Trigonal La2AgIn3 from first principles

The starting structure is a calculated one, made by putting other elements into a structure from the Materials Project or the Crystallography Open Database and relaxing it with the learned potential PET-OMat.

Method
The geometry is from PBEsol (our DFT code, 420 eV cutoff) under symmetry constraints. Values from the hybrid HSE06 (our DFT code) follow a separate relaxation.

Computing times, on virtual CPUs of a shared AMD EPYC server
Method | k-points | One run
PBEsol (our DFT code) | 8×8×5 | 46 s on 1 CPU
r2SCAN (our DFT code) | 8×8×5 | 55 s on 1 CPU
SCAN+rVV10 (VASP) | 8×8×5 | not given
HSE06 (our DFT code) | 7×7×4 | 57 s on 4 CPUs
HISS+SOC (our DFT code) | 7×7×4 | 3.1 min on 16 CPUs
One run is the wall time to compute the 6-atom cell from scratch, at fixed geometry with those k-points, plus any analysis of its bands, orbitals and charges, which differs between methods.

The plasma energy is the unscreened one, from the bands' slopes on the Fermi surface, which was sampled on a fine grid of its own, and not on the k-mesh. It is not the plasmon's energy, which is shifted by transitions between bands. Among metals that have been measured, Drude fits to optical data mostly come within 10% of such values for simple and noble metals. They are up to about 40% lower for transition metals and their compounds, and lower still for strongly correlated ones. The mean over directions is a root mean square, and can be far from the value in any one direction: here the values in the basal plane and along c differ by a factor of up to 1.8. The product ρλ of resistivity and mean free path follows from the Fermi surface alone, which was sampled on a fine grid of its own, and not on the k-mesh. It assumes one mean free path λ for all electrons, and gives neither ρ nor λ by itself. The smaller it is, the less resistivity a thin film's or wire's surfaces add. As a guide to real films it is rough: among metals that have been measured, fits to resistivity against thickness match it for some, and are larger for most, at times tenfold. The mean over directions is a harmonic one, and can be far from the value in any one direction: here the values in the basal plane and along c differ by a factor of up to 2.7. HSE06 tends to make a metal's bands too wide and its moments too large, so a GGA is often nearer to measurement.

Properties
Formation energy (eV/atom): PBEsol gives −0.530, HSE06 gives −0.630
Volume per atom (Å³): PBEsol gives 26.63, HSE06 gives 27.84
Drude plasma energy (mean over directions), in eV: PBEsol gives 1.52
Resistivity times mean free path, ρλ (mean over directions), in 10⁻¹⁶ Ω m²: PBEsol gives 92.2

It has no band gap in PBEsol, and the states at the Fermi level are mainly La d and In p. It has none in HSE06 or HISS+SOC either.

Stability
At 0 K, PBEsol finds no imaginary vibration in a supercell of 108 atoms.

Structure
The crystal is trigonal (P3m1). Its primitive cell in JSON:
{"lattice_angstrom": [[4.8766, 0.0, 0.0], [-2.4383, 4.2232, 0.0], [0.0, 0.0, 7.7584]], "species": ["Ag", "In", "In", "In", "La", "La"], "fractional": [[0.3333, 0.6667, 0.1979], [0.3333, 0.6667, 0.7881], [0.6667, 0.3333, 0.2564], [0.6667, 0.3333, 0.685], [0.0, 0.0, 0.0015], [0.0, 0.0, 0.4709]]}